Monoclinic CdGa5Al5O16 from first principles

The starting structure is that of ZnAl10O16 (R3m), with half of the Al replaced by Ga and Zn replaced by Cd in one ordered arrangement.

Method
r2SCAN: meta-GGA DFT (our DFT code), gave the structure
PBEsol: plane-wave DFT (our DFT code), relaxed for itself
MACE-MPA-0: machine-learned potential, relaxed for itself

Computing times, on virtual CPUs of a shared AMD EPYC server
Method | k-points | One run
r2SCAN (our DFT code) | 4×4×2 | 72 s on 1 CPU
r2SCAN (VASP) | 4×4×2 | not given
PBEsol (our DFT code) | 4×4×2 | 57 s on 1 CPU
r2SCAN+D3(BJ) (our DFT code) | 4×4×2 | 55 s on 1 CPU
HISS (our DFT code) | 2×2×1 | 55 s on 1 CPU
HSE06 (our DFT code) | 3×3×2 | 2.1 min on 2 CPUs
HSE06 (VASP) | 3×3×2 | not given
MACE-MPA-0 | n/a | under 1 s on 1 CPU
One run is the wall time to compute the 27-atom cell from scratch, at fixed geometry with those k-points, plus any analysis of its bands, orbitals and charges, which differs between methods. Semilocal runs correct the energies, forces and stresses of HSE06 (our DFT code) and HSE06 (VASP) for a coarse k-mesh, and a single run's time leaves them out.

Properties
Property | Method and value
Formation energy (eV/atom) | r2SCAN gives −2.552, PBEsol gives −2.370, MACE-MPA-0 gives −2.451
Bulk modulus (GPa) | PBEsol gives 185, MACE-MPA-0 gives 171
Shear modulus (GPa) | PBEsol gives 80, MACE-MPA-0 gives 75

Stability
At 0 K, PBEsol finds no imaginary vibration at the zone centre.

Structure
The crystal is monoclinic (Cm). Its primitive cell in extended XYZ format, in Å:
27
Lattice="5.0445 -2.9181 0.0082 5.0445 2.9181 0.0082 -3.3478 0 9.2686" pbc="T T T"
O 2.617 -1.222 3.297
O 4.796 0 3.332
O 3.33 0 8.103
O 8.394 0 1.248
O 0.05 0 3.37
O 5.927 -1.477 1.29
O 4.109 -1.36 5.877
O 5.927 1.477 1.29
O 2.617 1.222 3.297
O 0.886 1.407 8.014
O 0.886 -1.407 8.014
O -1.636 0 7.976
O 3.31 0 1.095
O 6.78 0 6.188
O 1.828 0 5.894
O 4.109 1.36 5.877
Al 6.709 0 0.714
Al 1.678 0 2.18
Al 2.521 -1.51 7.137
Al 2.521 1.51 7.137
Al 0.007 0 8.593
Ga 3.352 0 4.591
Ga 4.212 -1.47 2.154
Ga 5.111 0 7.183
Ga 0.011 0 5.265
Ga 4.212 1.47 2.154
Cd 6.741 0 4.075